Triclinic PtNb2S6 from first principles

PtNb2S6 was derived from PtV2Te6 (C2/m) by replacing V by Nb, then replacing Te by S, then rearranging the Nb and Pt atoms into a pattern of space group P-1.

Method
r2SCAN+D3(BJ): meta-GGA DFT (VASP), gave the structure
rev-vdW-DF2: plane-wave DFT (VASP), relaxed for itself

Computing times, on virtual CPUs of a shared Intel Xeon server
Method | k-points | One run
r2SCAN+D3(BJ) (VASP) | 5×5×4 | not given
r2SCAN+D3(BJ) (GPAW) | 5×5×4 | 10 min on 8 CPUs
rev-vdW-DF2 (VASP) | 5×5×4 | not given
One run is the wall time to compute the 18-atom cell from scratch, at fixed geometry with those k-points, plus any analysis of its bands, orbitals and charges, which differs between methods.

A machine-learned potential finds that this structure, once disturbed, distorts and gains at least 7 meV per atom. The formation energy's elemental references include the S8 molecule. The density of states is a broadened average over interpolated bands, and can be 20% or more from the value at the Fermi level itself. A review of the runs doubts the formation energy, as the cell's symmetry or starting geometry may have kept it from a lower structure.

Structure
data_PtNb2S6
_symmetry_space_group_name_H-M 'P-1'
_symmetry_Int_Tables_number 2
_cell_length_a 6.729
_cell_length_b 6.768
_cell_length_c 8.952
_cell_angle_alpha 100.21
_cell_angle_beta 111.95
_cell_angle_gamma 104.22
loop_
_atom_site_label
_atom_site_fract_x
_atom_site_fract_y
_atom_site_fract_z
Nb1 0.4404 0.3083 0.3049
Pt1 0.0097 0.3312 0.3302
S1 0.1518 0.0329 0.3097
S2 0.6749 0.0699 0.3091
S3 0.336 0.6169 0.3656
S4 0.1682 0.4152 0.6279
S5 0.3291 0.2852 0.0149
S6 0.833 0.2839 0.0274
Nb2 0 0 0
Nb3 0.5 0 0

Stability
In r2SCAN+D3(BJ) another ordering, of space group P1, lies 3 meV/atom lower.

Properties
Property | Method and value
Formation energy (eV/atom) | r2SCAN+D3(BJ) gives −0.937, rev-vdW-DF2 gives −0.889
Volume per atom (Å³) | r2SCAN+D3(BJ) gives 19.43, rev-vdW-DF2 gives 19.25
Density of states within 0.4 eV of E_F (states/eV per atom) | r2SCAN+D3(BJ) gives 0.36, rev-vdW-DF2 gives 0.40

It has no band gap in r2SCAN+D3(BJ), and the states at the Fermi level are mainly Nb d and S p. The tight-binding model GFN1-xTB has no result, as it relaxes the crystal to another structure.